Relaxed structures: MnNi5P

One point defect at a time was put into MnNi5P: Ni-on-P antisite; Mn vacancy; Ni interstitial. The perfect cell has 28 atoms. Its lattice was held, and the atoms relaxed.

MnNi5P (P4/mmm), spin-polarized, relaxed in r2SCAN+rVV10:
{"group": "P4/mmm", "cell": {"a": 3.555, "c": 6.226}, "sites": [["Mn", "1a", 0, 0, 0], ["Ni", "1c", 0.5, 0.5, 0], ["Ni", "4i", 0, 0.5, 0.29], ["P", "1d", 0.5, 0.5, 0.5]]}

A neutral Ni-on-P antisite in MnNi5P (P4/mmm), 28-atom cell, spin-polarized, relaxed in r2SCAN:
{"group": "I4/mmm", "cell": {"a": 7.134, "c": 12.492}, "sites": [["Mn", "8f", 0.25, 0.25, 0.25], ["Ni", "2a", 0, 0, 0], ["Ni", "4d", 0, 0.5, 0.25], ["Ni", "4e", 0, 0, 0.2479], ["Ni", "16n", 0, 0.2489, 0.3951], ["Ni", "16n", 0, 0.2565, 0.1088], ["P", "2b", 0, 0, 0.5], ["P", "4c", 0, 0.5, 0]]}

A neutral Ni-on-P antisite in MnNi5P (P4/mmm), 28-atom cell, spin-polarized, relaxed in PBEsol:
{"group": "I4/mmm", "cell": {"a": 7.102, "c": 12.351}, "sites": [["Mn", "8f", 0.25, 0.25, 0.25], ["Ni", "2a", 0, 0, 0], ["Ni", "4d", 0, 0.5, 0.25], ["Ni", "4e", 0, 0, 0.2477], ["Ni", "16n", 0, 0.2488, 0.394], ["Ni", "16n", 0, 0.2563, 0.1104], ["P", "2b", 0, 0, 0.5], ["P", "4c", 0, 0.5, 0]]}

A neutral Ni-on-P antisite in MnNi5P (P4/mmm), 28-atom cell, spin-polarized, relaxed in r2SCAN+rVV10:
{"group": "I4/mmm", "cell": {"a": 7.11, "c": 12.453}, "sites": [["Mn", "8f", 0.25, 0.25, 0.25], ["Ni", "2a", 0, 0, 0], ["Ni", "4d", 0, 0.5, 0.25], ["Ni", "4e", 0, 0, 0.248], ["Ni", "16n", 0, 0.2489, 0.3949], ["Ni", "16n", 0, 0.2563, 0.1089], ["P", "2b", 0, 0, 0.5], ["P", "4c", 0, 0.5, 0]]}

A neutral Mn vacancy in MnNi5P (P4/mmm), 28-atom cell, spin-polarized, relaxed in r2SCAN:
{"group": "I4/mmm", "cell": {"a": 7.134, "c": 12.492}, "sites": [["Mn", "2b", 0, 0, 0.5], ["Mn", "4c", 0, 0.5, 0], ["Ni", "8h", 0.2434, 0.2434, 0], ["Ni", "16n", 0, 0.246, 0.1435], ["Ni", "16n", 0, 0.2523, 0.3551], ["P", "8f", 0.25, 0.25, 0.25]]}

A neutral Mn vacancy in MnNi5P (P4/mmm), 28-atom cell, spin-polarized, relaxed in PBEsol:
{"group": "I4/mmm", "cell": {"a": 7.102, "c": 12.351}, "sites": [["Mn", "2b", 0, 0, 0.5], ["Mn", "4c", 0, 0.5, 0], ["Ni", "8h", 0.2467, 0.2467, 0], ["Ni", "16n", 0, 0.2486, 0.1428], ["Ni", "16n", 0, 0.2513, 0.3567], ["P", "8f", 0.25, 0.25, 0.25]]}

A neutral Mn vacancy in MnNi5P (P4/mmm), 28-atom cell, spin-polarized, relaxed in r2SCAN+rVV10:
{"group": "I4/mmm", "cell": {"a": 7.11, "c": 12.453}, "sites": [["Mn", "2b", 0, 0, 0.5], ["Mn", "4c", 0, 0.5, 0], ["Ni", "8h", 0.2432, 0.2432, 0], ["Ni", "16n", 0, 0.2456, 0.1432], ["Ni", "16n", 0, 0.2524, 0.3553], ["P", "8f", 0.25, 0.25, 0.25]]}

A neutral Ni interstitial in MnNi5P (P4/mmm), 28-atom cell, spin-polarized, relaxed in r2SCAN (doubtful):
{"group": "I4/mmm", "cell": {"a": 7.134, "c": 12.492}, "sites": [["Mn", "4d", 0, 0.5, 0.25], ["Mn", "4e", 0, 0, 0.2533], ["Ni", "2b", 0, 0, 0.5], ["Ni", "8f", 0.25, 0.25, 0.25], ["Ni", "16n", 0, 0.2459, 0.1051], ["Ni", "16n", 0, 0.2643, 0.3913], ["P", "8h", 0.2499, 0.2499, 0.5]]}

A neutral Ni interstitial in MnNi5P (P4/mmm), 28-atom cell, spin-polarized, relaxed in PBEsol:
{"group": "I4/mmm", "cell": {"a": 7.102, "c": 12.351}, "sites": [["Mn", "4d", 0, 0.5, 0.25], ["Mn", "4e", 0, 0, 0.2538], ["Ni", "2b", 0, 0, 0.5], ["Ni", "8f", 0.25, 0.25, 0.25], ["Ni", "16n", 0, 0.245, 0.1062], ["Ni", "16n", 0, 0.2663, 0.3898], ["P", "8h", 0.2484, 0.2484, 0.5]]}

A neutral Ni interstitial in MnNi5P (P4/mmm), 28-atom cell, spin-polarized, relaxed in r2SCAN+rVV10 (doubtful):
{"group": "I4/mmm", "cell": {"a": 7.11, "c": 12.453}, "sites": [["Mn", "4d", 0, 0.5, 0.25], ["Mn", "4e", 0, 0, 0.2466], ["Ni", "2a", 0, 0, 0], ["Ni", "8f", 0.25, 0.25, 0.25], ["Ni", "16n", 0, 0.2458, 0.3947], ["Ni", "16n", 0, 0.2644, 0.1089], ["P", "8h", 0.2498, 0.2498, 0]]}
